Relaxed structures: InGa5As3Sb3

In InGa5As3Sb3, every As atom was replaced by N or P. Each began in the structure of InGa5As3Sb3, and the atoms and the lattice relaxed within its symmetry.

InGa5As3Sb3 (Cm), relaxed in LDA (CP2K):
{"group": "Cm", "cell": {"a": 15.543, "b": 4.171, "c": 9.936, "beta": 105.83}, "sites": [["As", "2a", 0.2673, 0, 0.4002], ["As", "2a", 0.3305, 0, 0.0172], ["As", "2a", 0.4255, 0.5, 0.7371], ["Ga", "2a", 0.0462, 0, 0.6192], ["Ga", "2a", 0.1155, 0, 0.2376], ["Ga", "2a", 0.2828, 0.5, 0.5445], ["Ga", "2a", 0.3831, 0, 0.2708], ["Ga", "2a", 0.4416, 0, 0.8836], ["In", "2a", 0.2314, 0.5, 0.946], ["Sb", "2a", 0.0964, 0.5, 0.076], ["Sb", "2a", 0.15, 0.5, 0.665], ["Sb", "2a", 0.4818, 0.5, 0.3507]]}

InGa5N3Sb3 (Cm), relaxed in LDA (CP2K):
{"group": "Cm", "cell": {"a": 18.893, "b": 3.216, "c": 7.757, "beta": 100.08}, "sites": [["Ga", "2a", 0.2059, 0, 0.2823], ["Ga", "2a", 0.3054, 0.5, 0.5567], ["Ga", "2a", 0.3779, 0, 0.2703], ["Ga", "2a", 0.398, 0, 0.8835], ["Ga", "2a", 0.4829, 0.5, 0.6722], ["In", "2a", 0.2495, 0.5, 0.9784], ["N", "2a", 0.3071, 0, 0.4162], ["N", "2a", 0.3285, 0, 0.0355], ["N", "2a", 0.3867, 0.5, 0.7384], ["Sb", "2a", 0.043, 0.5, 0.949], ["Sb", "2a", 0.1701, 0.5, 0.6245], ["Sb", "2a", 0.4969, 0.5, 0.3411]]}

InGa5P3Sb3 (Cm), relaxed in PBEsol (VASP):
{"group": "Cm", "cell": {"a": 15.388, "b": 4.125, "c": 9.789, "beta": 105.73}, "sites": [["Ga", "2a", 0.0413, 0, 0.6261], ["Ga", "2a", 0.1208, 0, 0.2446], ["Ga", "2a", 0.2859, 0.5, 0.5402], ["Ga", "2a", 0.3799, 0, 0.2654], ["Ga", "2a", 0.4376, 0, 0.8816], ["In", "2a", 0.2358, 0.5, 0.9462], ["P", "2a", 0.27, 0, 0.4003], ["P", "2a", 0.3306, 0, 0.0163], ["P", "2a", 0.422, 0.5, 0.7384], ["Sb", "2a", 0.0972, 0.5, 0.0753], ["Sb", "2a", 0.1493, 0.5, 0.6621], ["Sb", "2a", 0.4814, 0.5, 0.3515]]}

InGa5P3Sb3 (Cm), relaxed in LDA (CP2K):
{"group": "Cm", "cell": {"a": 15.268, "b": 4.093, "c": 9.719, "beta": 105.78}, "sites": [["Ga", "2a", 0.0418, 0, 0.6251], ["Ga", "2a", 0.1202, 0, 0.2438], ["Ga", "2a", 0.2856, 0.5, 0.5408], ["Ga", "2a", 0.38, 0, 0.2659], ["Ga", "2a", 0.438, 0, 0.8815], ["In", "2a", 0.2356, 0.5, 0.9466], ["P", "2a", 0.2696, 0, 0.4003], ["P", "2a", 0.3308, 0, 0.0164], ["P", "2a", 0.4225, 0.5, 0.7381], ["Sb", "2a", 0.0972, 0.5, 0.0755], ["Sb", "2a", 0.1495, 0.5, 0.6628], ["Sb", "2a", 0.4812, 0.5, 0.3512]]}

InGa5P3Sb3 (Cm), held on the lattice of InGa5As3Sb3, relaxed in PBEsol (VASP):
{"group": "Cm", "cell": {"a": 15.667, "b": 4.207, "c": 10.013, "beta": 105.81}, "sites": [["Ga", "2a", 0.0415, 0, 0.6241], ["Ga", "2a", 0.1207, 0, 0.2433], ["Ga", "2a", 0.2852, 0.5, 0.5406], ["Ga", "2a", 0.3802, 0, 0.2657], ["Ga", "2a", 0.4375, 0, 0.8819], ["In", "2a", 0.2361, 0.5, 0.9473], ["P", "2a", 0.2695, 0, 0.3995], ["P", "2a", 0.3306, 0, 0.0168], ["P", "2a", 0.4224, 0.5, 0.7372], ["Sb", "2a", 0.0976, 0.5, 0.0759], ["Sb", "2a", 0.1494, 0.5, 0.6647], ["Sb", "2a", 0.4814, 0.5, 0.351]]}

InGa5P3Sb3 (Cm), held on the lattice of InGa5As3Sb3, relaxed in LDA (CP2K):
{"group": "Cm", "cell": {"a": 15.541, "b": 4.173, "c": 9.935, "beta": 105.85}, "sites": [["Ga", "2a", 0.042, 0, 0.6234], ["Ga", "2a", 0.12, 0, 0.2425], ["Ga", "2a", 0.285, 0.5, 0.541], ["Ga", "2a", 0.3803, 0, 0.2663], ["Ga", "2a", 0.4378, 0, 0.8819], ["In", "2a", 0.2358, 0.5, 0.9476], ["P", "2a", 0.2691, 0, 0.3995], ["P", "2a", 0.3307, 0, 0.0169], ["P", "2a", 0.4228, 0.5, 0.737], ["Sb", "2a", 0.0976, 0.5, 0.0759], ["Sb", "2a", 0.1495, 0.5, 0.6652], ["Sb", "2a", 0.4812, 0.5, 0.3509]]}
